Relaxed structures: PdGe

Films of PdGe with (010) faces were cut to different thicknesses. Each has the bulk's composition, and bare surfaces. The in-plane lattice was held at the bulk's, and all atoms relaxed.

The (010) surface of PdGe (Pnma), 3.6 Å film, relaxed in r2SCAN (VASP):
8
Lattice="6.2754 0 0 0 5.7533 0 0 0 14.7818" pbc="T T F"
Ge 0 1.438 6.06
Ge 3.138 4.315 6.06
Pd 1.569 0 7.391
Pd 4.707 0 7.391
Pd 1.569 2.877 7.391
Pd 4.707 2.877 7.391
Ge 3.138 1.438 8.722
Ge 0 4.315 8.722

The (010) surface of PdGe (Pnma), 7.1 Å film, relaxed in r2SCAN (VASP):
16
Lattice="6.2754 0 0 0 5.7533 0 0 0 18.3453" pbc="T T F"
Ge 5.889 1.865 6.564
Ge 3.524 4.742 6.564
Pd 1.926 2.848 6.7
Pd 1.212 5.724 6.7
Pd 5.058 0.056 8.269
Ge 2.689 1.096 8.281
Pd 4.355 2.933 8.269
Ge 0.449 3.972 8.281
Ge 5.826 1.781 10.065
Pd 1.92 2.82 10.077
Ge 3.587 4.658 10.065
Pd 1.217 5.697 10.077
Pd 5.063 0.029 11.645
Pd 4.35 2.906 11.645
Ge 2.751 1.011 11.781
Ge 0.386 3.888 11.781
